Crystal record: ZrTiO2S2 (Cmmm)

The starting structure is that of TiO2 (P4_2/mnm), with half of the O replaced by S and half of the Ti replaced by Zr in one ordered arrangement.

GPAW relaxed the cell in PBEsol, with GPAW's PBE PAW data sets, plane waves to 800 eV, Gaussian smearing of 0.02 eV. A copy was also relaxed with the machine-learned potential MACE-MPA-0 and PBE (VASP).

Computing times, on virtual CPUs of a shared server
Method | k-points | One run
PBEsol (GPAW) | 5×5×8 | 2.6 min on 2 CPUs
PBE (VASP) | 5×5×8 | not given
rSCAN (VASP) | 5×5×8 | not given
HSE06 (VASP) | 3×3×4 | not given
MACE-MPA-0 | n/a | under 1 s on 1 CPU
One run is the wall time to compute the 6-atom cell from scratch, at fixed geometry with those k-points, plus any analysis of its bands, orbitals and charges, which differs between methods.

A machine-learned potential finds that this structure, once disturbed, distorts and gains at least 101 meV per atom. The formation energy's elemental references include the S8 molecule.

The crystal is orthorhombic (Cmmm). Its primitive cell in extended XYZ format, in Å:
6
Lattice="3.3592 -4.3605 0 3.3592 4.3605 0 0 0 3.1342" pbc="T T T"
O 5.49 0 0
O 1.228 0 0
S 3.359 1.927 1.567
S 3.359 -1.927 1.567
Ti 0 0 1.567
Zr 3.359 0 0

Zr has 2 O at 2.13 and 4 S at 2.48 Å; Ti has 4 O at 1.99 and 2 S at 2.43 Å.

At 0 K, MACE-MPA-0 finds it unstable, with imaginary vibration at the zone centre (down to 265i cm⁻¹).

Method | Formation energy (eV/atom) | Volume per atom (Å³) | Bulk modulus (GPa)
PBEsol | −2.155 | 15.30 | n/a
MACE-MPA-0 | −2.110 | 16.03 | 105
PBE | −2.080 | 15.85 | n/a

It has no band gap in PBEsol.